Relaxed structures: Ca4HfNb3N8

One point defect at a time was put into Ca4HfNb3N8: N vacancy (next to 3 Ca and 3 Nb); C interstitial; H interstitial. The perfect cell has 32 atoms. Its lattice was held, and the atoms relaxed.

A neutral N vacancy (next to 3 Ca and 3 Nb) in Ca4HfNb3N8 (R-3m), 32-atom cell, relaxed in r2SCAN:
{"group": "R3m", "cell": {"a": 6.397, "c": 33.303}, "sites": [["Ca", "3a", 0, 0, 0.5003], ["Ca", "3a", 0, 0, 0.9989], ["Ca", "9b", 0.0029, 0.5014, 0.0001], ["Ca", "9b", 0.1687, 0.3373, 0.8327], ["Hf", "3a", 0, 0, 0.2493], ["Hf", "3a", 0, 0, 0.7499], ["N", "3a", 0, 0, 0.1198], ["N", "3a", 0, 0, 0.3811], ["N", "3a", 0, 0, 0.6215], ["N", "9b", 0.0032, 0.5016, 0.1188], ["N", "9b", 0.0051, 0.5025, 0.6182], ["N", "9b", 0.1684, 0.3367, 0.2138], ["N", "9b", 0.1691, 0.3383, 0.7146], ["Nb", "9b", 0.0001, 0.5, 0.75], ["Nb", "9b", 0.0181, 0.5091, 0.2512]]}

A neutral N vacancy (next to 3 Ca and 3 Nb) in Ca4HfNb3N8 (R-3m), 32-atom cell, relaxed in PBEsol:
{"group": "R3m", "cell": {"a": 6.349, "c": 33.094}, "sites": [["Ca", "3a", 0, 0, 0.5003], ["Ca", "3a", 0, 0, 0.9991], ["Ca", "9b", 0.003, 0.5015, 0.0002], ["Ca", "9b", 0.1686, 0.3372, 0.8325], ["Hf", "3a", 0, 0, 0.2492], ["Hf", "3a", 0, 0, 0.7499], ["N", "3a", 0, 0, 0.1199], ["N", "3a", 0, 0, 0.3809], ["N", "3a", 0, 0, 0.6212], ["N", "9b", 0.0038, 0.5019, 0.119], ["N", "9b", 0.0065, 0.5032, 0.6184], ["N", "9b", 0.1688, 0.3376, 0.2137], ["N", "9b", 0.1694, 0.3388, 0.7144], ["Nb", "9b", 0.0178, 0.5089, 0.2514], ["Nb", "9b", 0.1667, 0.3335, 0.0833]]}

A neutral C interstitial in Ca4HfNb3N8 (R-3m), 32-atom cell, relaxed in r2SCAN:
33
Lattice="-3.1987 5.5403 0 3.1987 5.5403 0 -3.1987 1.8468 -11.1009" pbc="T T T"
N -3.192 3.697 -9.562
N -4.801 6.483 -9.562
N -1.573 6.489 -9.569
N -3.171 9.26 -9.586
Hf -3.145 5.581 -8.376
Nb -4.757 8.344 -8.37
Nb -1.572 8.377 -8.419
Nb -3.137 11.087 -8.419
N 0.126 7.47 -7.258
N -1.519 4.633 -7.23
N -3.154 7.464 -7.23
N -1.595 10.17 -7.186
Ca -1.317 6.637 -5.769
Ca -3.156 3.765 -5.619
Ca -4.724 6.48 -5.619
Ca -3.205 9.24 -5.583
C -2.703 5.837 -4.433
N -1.662 2.744 -3.997
N 0.015 5.481 -3.94
N -1.651 8.369 -3.94
N -3.642 5.295 -3.735
Nb -1.732 4.661 -2.866
Nb -3.236 7.265 -2.866
Hf -0.02 7.385 -2.777
Nb 1.325 4.469 -2.71
N -0.109 3.641 -1.58
N -1.713 6.408 -1.637
N 1.492 6.436 -1.561
N -0.086 9.17 -1.561
Ca 3.145 5.52 -0.054
Ca 1.564 8.3 -0.061
Ca 1.563 2.741 -0.02
Ca -0.053 5.539 -0.02

A neutral C interstitial in Ca4HfNb3N8 (R-3m), 32-atom cell, relaxed in PBEsol:
33
Lattice="-3.1744 5.4982 0 3.1744 5.4982 0 -3.1744 1.8327 -11.0315" pbc="T T T"
N -3.163 3.665 -9.51
N -4.765 6.44 -9.51
N -1.556 6.443 -9.516
N -3.151 9.188 -9.528
Nb -1.559 8.303 -8.364
Nb -3.121 11.008 -8.364
Hf -3.129 5.535 -8.324
Nb -4.717 8.284 -8.327
N -1.505 4.599 -7.176
N -3.127 7.409 -7.176
N 0.12 7.411 -7.216
N -1.585 10.091 -7.136
Ca -1.305 6.588 -5.738
Ca -3.13 3.736 -5.588
Ca -4.687 6.433 -5.588
Ca -3.177 9.173 -5.553
C -2.674 5.798 -4.4
N -1.638 2.73 -3.977
N 0.023 5.445 -3.933
N -1.631 8.309 -3.933
N -3.604 5.261 -3.699
Nb -1.703 4.595 -2.83
Nb -3.229 7.239 -2.83
Hf -0.041 7.317 -2.764
Nb 1.31 4.432 -2.694
N -0.13 3.601 -1.559
N -1.698 6.361 -1.625
N 1.485 6.385 -1.551
N -0.086 9.106 -1.551
Ca 3.125 5.48 -0.055
Ca 1.544 8.232 -0.053
Ca 1.55 2.722 -0.021
Ca -0.051 5.494 -0.021

A neutral H interstitial in Ca4HfNb3N8 (R-3m), 32-atom cell, relaxed in r2SCAN:
{"group": "R3m", "cell": {"a": 6.397, "c": 33.303}, "sites": [["Ca", "3a", 0, 0, 0.4997], ["Ca", "3a", 0, 0, 0.9999], ["Ca", "9b", 0.0018, 0.5009, 0], ["Ca", "9b", 0.1669, 0.3338, 0.8332], ["H", "3a", 0, 0, 0.1908], ["Hf", "3a", 0, 0, 0.2471], ["Hf", "3a", 0, 0, 0.7497], ["N", "3a", 0, 0, 0.1171], ["N", "3a", 0, 0, 0.3807], ["N", "3a", 0, 0, 0.6203], ["N", "3a", 0, 0, 0.8823], ["N", "9b", 0.002, 0.501, 0.6185], ["N", "9b", 0.003, 0.5015, 0.1189], ["N", "9b", 0.1687, 0.3374, 0.7141], ["N", "9b", 0.18, 0.3599, 0.2161], ["Nb", "9b", 0.0014, 0.5007, 0.7497], ["Nb", "9b", 0.0039, 0.502, 0.2504]]}

A neutral H interstitial in Ca4HfNb3N8 (R-3m), 32-atom cell, relaxed in PBEsol:
{"group": "R3m", "cell": {"a": 6.349, "c": 33.094}, "sites": [["Ca", "3a", 0, 0, 0.4996], ["Ca", "3a", 0, 0, 0.9999], ["Ca", "9b", 0.0003, 0.5001, 0.4999], ["Ca", "9b", 0.0014, 0.5007, 0], ["H", "3a", 0, 0, 0.1909], ["Hf", "3a", 0, 0, 0.2476], ["Hf", "3a", 0, 0, 0.7497], ["N", "3a", 0, 0, 0.1175], ["N", "3a", 0, 0, 0.3806], ["N", "3a", 0, 0, 0.6202], ["N", "3a", 0, 0, 0.8821], ["N", "9b", 0.0026, 0.5013, 0.6188], ["N", "9b", 0.0037, 0.5019, 0.119], ["N", "9b", 0.1691, 0.3382, 0.7139], ["N", "9b", 0.1794, 0.3587, 0.2157], ["Nb", "9b", 0.0013, 0.5006, 0.7497], ["Nb", "9b", 0.0035, 0.5017, 0.2503]]}
